NiPt3Se4 (Fmmm)

NiPt3Se4 was derived from PtS (P42/mmc) by replacing 25% of the Pt by Ni in an ordered pattern, then replacing S by Se.

We optimised the atoms and lattice with plane-wave r2SCAN in VASP, keeping the symmetry. For comparison we relaxed it with PBEsol (GPAW) and the machine-learned potential SevenNet-l3i5.

Computing times, on virtual CPUs of a shared Intel Xeon server
Method | k-points | One run
r2SCAN (VASP) | 9×9×9 | not given
PBEsol (GPAW) | 9×9×9 | 3.4 min on 8 CPUs
SCAN (VASP) | 9×9×9 | not given
HSE06 (VASP) | 8×8×8 | not given
SevenNet-l3i5 | n/a | under 1 s on 1 CPU
PBEsol+DMFT (w2dynamics) | 8×8×8 | not given
One run is the wall time to compute the 8-atom cell from scratch, at fixed geometry with those k-points, plus any analysis of its bands, orbitals and charges, which differs between methods. HSE06 (VASP) takes its exact exchange from every second k-point along each axis. DMFT's k-points and times are for primitive cells, which can have fewer atoms, and one run covers its bands and all the iterations of its loop.

The properties listed below are for a state with no moment on Ni. The density of states is a broadened average over interpolated bands, and can be 20% or more from the value at the Fermi level itself.

{"space_group": "Fmmm (No. 69)", "abc_angstrom": [7.153, 7.331, 12.741], "angles": [90, 90, 90], "sites": [["Se", "16n", 0.2419, 0, 0.1233], ["Ni", "4a", 0, 0, 0], ["Pt", "4b", 0, 0, 0.5], ["Pt", "8f", 0.25, 0.25, 0.25]]}

At 0 K, SevenNet-l3i5 finds it unstable, with imaginary vibration in a supercell of 64 atoms (down to 38i cm⁻¹).

Formation energy (eV/atom): r2SCAN gives −0.334, PBEsol gives −0.218, SevenNet-l3i5 gives −0.287
Volume per atom (Å³): r2SCAN gives 20.88, PBEsol gives 20.52, SevenNet-l3i5 gives 21.35
Bulk modulus (GPa): SevenNet-l3i5 gives 96
Density of states at E_F (states/eV per atom): r2SCAN gives 0.27, PBEsol gives 0.36

It has no band gap in r2SCAN, and the states at the Fermi level are mainly Ni d and Pt d. The tight-binding model GFN1-xTB has no result, as it relaxes the crystal to another structure. Dynamical mean-field theory (PBEsol+DMFT in w2dynamics; U = 8.5 eV and J = 0.93 eV on Ni d; a static U of 3 eV on Se p) describes the paramagnet at 600 K. Such results depend on U and J, and some true Mott insulators stay metals. The paramagnet is a Fermi liquid. It has a mass enhancement of 1.8 and no large unscreened d moment.